Relaxed structures: KBiF6

Hydrostatic pressure was applied to KBiF6. The atoms and the lattice relaxed at each pressure.

KBiF6 (P42/mcm), relaxed in PBEsol (VASP):
{"group": "P4_2/mcm", "cell": {"a": 5.407, "c": 9.767}, "sites": [["Bi", "2a", 0, 0, 0], ["F", "4j", 0.2649, 0.2649, 0.5], ["F", "8o", 0.1891, 0.1891, 0.1438], ["K", "2d", 0.5, 0.5, 0.25]]}

KBiF6 (P42/mcm), at 2 GPa, relaxed in PBEsol (VASP):
{"group": "P4_2/mcm", "cell": {"a": 5.317, "c": 9.304}, "sites": [["Bi", "2a", 0, 0, 0], ["F", "4j", 0.2694, 0.2694, 0.5], ["F", "8o", 0.1923, 0.1923, 0.1494], ["K", "2d", 0.5, 0.5, 0.25]]}

KBiF6 (P42/mcm), at 4 GPa, relaxed in PBEsol (VASP):
{"group": "P4_2/mcm", "cell": {"a": 5.267, "c": 8.971}, "sites": [["Bi", "2a", 0, 0, 0], ["F", "4j", 0.2718, 0.2718, 0.5], ["F", "8o", 0.1945, 0.1945, 0.1535], ["K", "2d", 0.5, 0.5, 0.25]]}

KBiF6 (P42/mcm), at 8 GPa, relaxed in PBEsol (VASP):
{"group": "P4_2/mcm", "cell": {"a": 5.199, "c": 8.535}, "sites": [["Bi", "2a", 0, 0, 0], ["F", "4j", 0.2749, 0.2749, 0.5], ["F", "8o", 0.1975, 0.1975, 0.1588], ["K", "2d", 0.5, 0.5, 0.25]]}
